Crystal record: Sc2Zr3Zn2 (R3m)

This crystal was built from La2Zr3Zn2 (R3m) by replacing La by Sc.

The DFT code relaxed the cell in r2SCAN, with the DFT code's soft PAW datasets, plane waves to 500 eV, Gaussian smearing of 0.1 eV. A copy was also relaxed with the hybrid HSE06, PBEsol and the machine-learned potential PET-MAD-S 1.6.

Computing times, on virtual CPUs of a shared AMD EPYC server
Method | k-points | One run
r2SCAN | 9×9×9 | 98 s on 1 CPU
PBEsol | 9×9×9 | 61 s on 1 CPU
r2SCAN+SOC | 9×9×9 | 3.9 min on 2 CPUs
HSE06 | 7×7×7 | 90 s on 6 CPUs
HISS | 7×7×7 | 92 s on 6 CPUs
PET-MAD-S 1.6 | n/a | under 1 s on 1 CPU
One run is the wall time to compute the 7-atom cell from scratch, at fixed geometry with those k-points, plus any analysis of its bands, orbitals and charges, which differs between methods.

HSE06 tends to make a metal's bands too wide and its moments too large, so a GGA is often nearer to measurement. The density of states is a broadened average over interpolated bands, and can be 20% or more from the value at the Fermi level itself. A review of the runs doubts the density of states, as the average over energy may be far from the value at the Fermi level itself, and can even change the other way.

The crystal is trigonal (R3m). Its primitive cell in extended XYZ format, in Å:
7
Lattice="-4.8225 0 0 2.4113 -4.1764 0 2.4113 1.3921 7.1955" pbc="T T T"
Zn 0 -2.784 0.627
Zn 0 0 6.151
Zr 0 -2.784 3.459
Zr -2.411 -1.392 1.794
Zr 0 0 3.312
Sc 0 -2.784 6.995
Sc 2.411 -1.392 5.009

Formation energy (eV/atom): r2SCAN gives −0.187, HSE06 gives −0.175, PBEsol gives −0.172, PET-MAD-S 1.6 gives −0.183
Volume per atom (Å³): r2SCAN gives 20.70, HSE06 gives 20.87, PBEsol gives 20.02, PET-MAD-S 1.6 gives 20.82
Bulk modulus (GPa): PBEsol gives 88, PET-MAD-S 1.6 gives 73
Density of states at E_F (states/eV per atom): r2SCAN gives 0.51, HSE06 gives 0.30, PBEsol gives 0.62
Shear modulus (GPa): PBEsol gives 41, PET-MAD-S 1.6 gives 37
Debye temperature from elasticity (K): PBEsol gives 325, PET-MAD-S 1.6 gives 311

It has no band gap in r2SCAN, and the states at the Fermi level are mainly Zr d and Sc d. It has none in HSE06 or HISS either.

At 0 K, PBEsol finds no imaginary vibration in a supercell of 56 atoms.